Relaxed structures: RuAgO3

One point defect at a time was put into RuAgO3: O vacancy (2-fold site); Ag vacancy; O interstitial. The perfect cell has 30 atoms. Its lattice was held, and the atoms relaxed.

A neutral O vacancy (2-fold site) in RuAgO3 (Pmmm), 30-atom cell, relaxed in r2SCAN:
{"group": "C2/m", "cell": {"a": 9.523, "b": 10.692, "c": 7.895, "beta": 116.87}, "sites": [["Ag", "4g", 0, 0.2489, 0], ["Ag", "8j", 0.1629, 0.2494, 0.66], ["O", "2c", 0, 0, 0.5], ["O", "4i", 0.162, 0.5, 0.1553], ["O", "4i", 0.1635, 0, 0.1649], ["O", "8j", 0.0796, 0.3796, 0.8218], ["O", "8j", 0.0848, 0.1225, 0.8325], ["O", "8j", 0.2425, 0.3812, 0.5009], ["Ru", "4i", 0.0809, 0, 0.3324], ["Ru", "4i", 0.0884, 0.5, 0.3228], ["Ru", "4i", 0.2491, 0, 0.0052]]}

A neutral O vacancy (2-fold site) in RuAgO3 (Pmmm), 30-atom cell, relaxed in PBEsol:
{"group": "C2/m", "cell": {"a": 9.484, "b": 10.624, "c": 7.865, "beta": 116.91}, "sites": [["Ag", "4g", 0, 0.2513, 0], ["Ag", "8j", 0.1621, 0.2515, 0.6606], ["O", "2c", 0, 0, 0.5], ["O", "4i", 0.1604, 0, 0.1598], ["O", "4i", 0.1701, 0.5, 0.1671], ["O", "8j", 0.082, 0.1271, 0.829], ["O", "8j", 0.0822, 0.3821, 0.8296], ["O", "8j", 0.2419, 0.3809, 0.5048], ["Ru", "4i", 0.0821, 0, 0.3319], ["Ru", "4i", 0.0849, 0.5, 0.3262], ["Ru", "4i", 0.2446, 0, 0.9977]]}

A neutral Ag vacancy in RuAgO3 (Pmmm), 30-atom cell, relaxed in r2SCAN:
{"group": "C2/m", "cell": {"a": 9.523, "b": 10.692, "c": 7.895, "beta": 116.87}, "sites": [["Ag", "2b", 0, 0.5, 0], ["Ag", "4i", 0.1658, 0, 0.6655], ["Ag", "4i", 0.1668, 0.5, 0.665], ["O", "4h", 0, 0.2759, 0.5], ["O", "8j", 0.0779, 0.3725, 0.8468], ["O", "8j", 0.0949, 0.1353, 0.8105], ["O", "8j", 0.1615, 0.2267, 0.162], ["O", "8j", 0.2418, 0.1289, 0.5138], ["Ru", "4e", 0.25, 0.25, 0], ["Ru", "8j", 0.0818, 0.249, 0.3314]]}

A neutral Ag vacancy in RuAgO3 (Pmmm), 30-atom cell, relaxed in PBEsol:
{"group": "C2/m", "cell": {"a": 9.484, "b": 10.624, "c": 7.865, "beta": 116.91}, "sites": [["Ag", "2b", 0, 0.5, 0], ["Ag", "4i", 0.1624, 0.5, 0.6608], ["Ag", "4i", 0.1663, 0, 0.6651], ["O", "4h", 0, 0.2746, 0.5], ["O", "8j", 0.0787, 0.3733, 0.8448], ["O", "8j", 0.0953, 0.1351, 0.8103], ["O", "8j", 0.1605, 0.2278, 0.1609], ["O", "8j", 0.2428, 0.1278, 0.5122], ["Ru", "4e", 0.25, 0.25, 0], ["Ru", "8j", 0.0819, 0.2487, 0.3315]]}

A neutral O interstitial in RuAgO3 (Pmmm), 30-atom cell, relaxed in r2SCAN:
31
Lattice="-3.0743 -3.6358 5.3459 3.0743 3.6358 5.3459 -3.0743 7.2715 0" pbc="T T T"
O -3.11 5.54 1.302
O 0.092 1.756 1.547
O -1.605 3.64 2.434
Ru -1.606 1.83 2.636
Ru -1.524 5.428 2.572
O -1.359 7.207 2.598
O -1.517 -0.002 2.792
O -3.188 1.856 3.834
O -3.02 5.326 3.866
O -0.031 5.364 3.921
O 0.771 1.638 4.267
O -0.638 2.039 4.25
Ag -3.1 3.542 5.226
Ag -3.024 -0.053 5.338
Ag -2.904 7.14 5.343
Ag 0.051 7.264 5.298
Ag -3.069 -3.583 5.366
Ag -0.144 3.757 5.413
O -3.062 5.353 6.467
O -3.002 1.753 6.61
O -0.046 5.425 6.648
O 0.002 1.955 6.756
Ru -1.61 5.438 7.933
O -1.606 7.291 7.852
O -1.399 -0.013 7.963
Ru -1.518 1.785 8.001
Ru 1.546 1.829 7.987
O -1.618 3.592 8.034
Ru -4.376 5.406 7.96
O -2.931 5.483 9.344
O 0.01 1.8 9.364

A neutral O interstitial in RuAgO3 (Pmmm), 30-atom cell, relaxed in PBEsol:
31
Lattice="-3.0602 -3.6226 5.3122 3.0602 3.6226 5.3122 -3.0602 7.2452 0" pbc="T T T"
O -3.102 5.522 1.314
O 0.1 1.75 1.537
O -1.596 3.623 2.41
Ru -1.503 5.409 2.549
Ru -1.6 1.826 2.622
O -1.321 7.187 2.563
O -1.534 0.007 2.768
O -3.192 1.855 3.813
O -3.006 5.323 3.814
O -0.022 5.347 3.9
O 0.785 1.609 4.249
O -0.658 2.029 4.22
Ag -3.087 3.536 5.185
Ag -3.013 -0.053 5.31
Ag -2.869 7.11 5.295
Ag 0.053 7.233 5.274
Ag -3.045 -3.572 5.35
Ag -0.147 3.74 5.372
O -3.049 5.342 6.399
O -2.974 1.73 6.555
O -0.065 5.419 6.592
O -0.004 1.943 6.694
O -1.626 7.26 7.812
O -1.375 -0.021 7.938
Ru 1.521 1.824 7.941
Ru -4.339 5.386 7.929
Ru -1.622 5.42 7.879
Ru -1.507 1.778 7.952
O -1.618 3.586 7.963
O 0.003 1.803 9.334
O -2.905 5.45 9.324
